Computed properties of Cu2NbVO6 (R3)

This crystal was derived from CuVO3 (R-3) by replacing 50% of the V by Nb in an ordered pattern.

Structure relaxed by r2SCAN in the program VASP. Also run on that structure: G0W0@HSE06 (VASP).

Computing times, on virtual CPUs of a shared Intel Xeon server
Method | k-points | One run
r2SCAN (VASP) | 7×7×7 | not given
r2SCAN (GPAW) | 7×7×7 | 7.5 min on 8 CPUs
mBJ (VASP) | 7×7×7 | not given
HSE06 (VASP) | 3×3×3 | not given
DD-RSH-CAM (VASP) | 4×4×4 | not given
G0W0@HSE06 (VASP) | 4×4×4 | not given
evGW@r2SCAN (VASP) | 4×4×4 | not given
RPA@r2SCAN (VASP) | n/a | not given
One run is the wall time to compute the 10-atom cell from scratch, at fixed geometry with those k-points, plus any analysis of its bands, orbitals and charges, which differs between methods. One run of DD-RSH-CAM (VASP) leaves out the run for its permittivity. Semilocal runs correct the energies, forces and stresses of HSE06 (VASP) for a coarse k-mesh, and a single run's time leaves them out. The RPA's time for a cell covers about twenty starts of its program, on the primitive cell and several k-meshes, which count as one run.

A machine-learned potential finds that this structure, once disturbed, distorts and gains at least 18 meV per atom. The G0W0@HSE06 gap is rough, as its basis and k-mesh aren't fully converged.

data_Cu2NbVO6
_symmetry_space_group_name_H-M 'R3'
_symmetry_Int_Tables_number 146
_cell_length_a 5.089
_cell_length_b 5.089
_cell_length_c 14.152
_cell_angle_alpha 90
_cell_angle_beta 90
_cell_angle_gamma 120
loop_
_atom_site_label
_atom_site_fract_x
_atom_site_fract_y
_atom_site_fract_z
O1 0.0347 0.3338 0.2559
O2 0.6505 0.0244 0.0764
Nb1 0 0 0.3541
V1 0 0 0.6462
Cu1 0 0 0.1395
Cu2 0 0 0.8635

Property | Method and value
Band gap (eV) | r2SCAN gives 0.80, G0W0@HSE06 gives 1.07
Formation energy (eV/atom) | r2SCAN gives −2.040
Volume per atom (Å³) | r2SCAN gives 10.58
Harmonic-mean electron mass (m_e) | r2SCAN gives 2.158

In r2SCAN the gap is indirect; the valence edge is mainly Cu d; the conduction edge is mainly V d. evGW@r2SCAN tends to overestimate gaps. The self-consistent evGW@r2SCAN in the program VASP gives a band gap of 1.33 eV. The hybrid HSE06 in the program VASP disagrees on the band gap, giving 1.90 eV. The hybrid DD-RSH-CAM in the program VASP disagrees on the band gap, giving 1.86 eV. TASK in the program GPAW has no result, as it didn't converge within the allowed steps.

At 0 K, the machine-learned potential PET-OMat-S+D3(BJ) finds it unstable, with imaginary vibration at the zone centre (down to 110i cm⁻¹). The RPA's numerical error is about 5 meV per atom in a crystal with a clear gap and 15 in one without, or at times three times that, so it doesn't resolve smaller differences. In RPA@r2SCAN (VASP), at the r2SCAN geometry, this crystal's formation energy from the elements is −1.901 eV/atom.